Monoclinic Zr2PtNi from first principles

The starting structure is that of ZrNi (Cmcm), with 1/2 of the Ni replaced by Pt in one ordered arrangement.

How was it computed?
The geometry is from PBE (VASP, 450 eV cutoff) under symmetry constraints. Values from the machine-learned potential MACE-MPA-0 follow a separate relaxation.

Computing times, on virtual CPUs of a shared server
Method | k-points | One run
PBE (VASP) | 8×9×6 | 3.2 min on 6 CPUs
MACE-MPA-0 | n/a | under 1 s on 1 CPU
One run is the wall time to compute the 8-atom cell from scratch, at fixed geometry with those k-points, plus any analysis of its bands, orbitals and charges, which differs between methods.

The density of states is a broadened average over interpolated bands, and can be 20% or more from the value at the Fermi level itself. The properties listed below are for a state with no moment on Ni.

What does the calculation predict?
Property | Method and value
Formation energy (eV/atom) | PBE gives −0.772, MACE-MPA-0 gives −0.751
Volume per atom (Å³) | PBE gives 18.17, MACE-MPA-0 gives 18.21
Bulk modulus (GPa) | MACE-MPA-0 gives 134
Density of states at E_F (states/eV per atom) | PBE gives 0.63

It has no band gap in PBE. The force field EAM has no result, as it relaxes the parent to another structure.

What is known of its stability?
At 0 K, MACE-MPA-0 finds it unstable, with imaginary vibration in a supercell of 64 atoms (down to 47i cm⁻¹).

Where are the atoms?
The crystal is monoclinic (P21/m). Its primitive cell in POSCAR format:
Zr2PtNi
1.0
5.3985 0 -0.0346
0 4.2062 0
-2.1025 0 6.416
Ni Zr Pt
2 4 2
Direct
0.1627 0.25 0.0382
0.8373 0.75 0.9618
0.7158 0.25 0.1684
0.2749 0.75 0.3105
0.7251 0.25 0.6895
0.2842 0.75 0.8316
0.8123 0.75 0.4496
0.1877 0.25 0.5504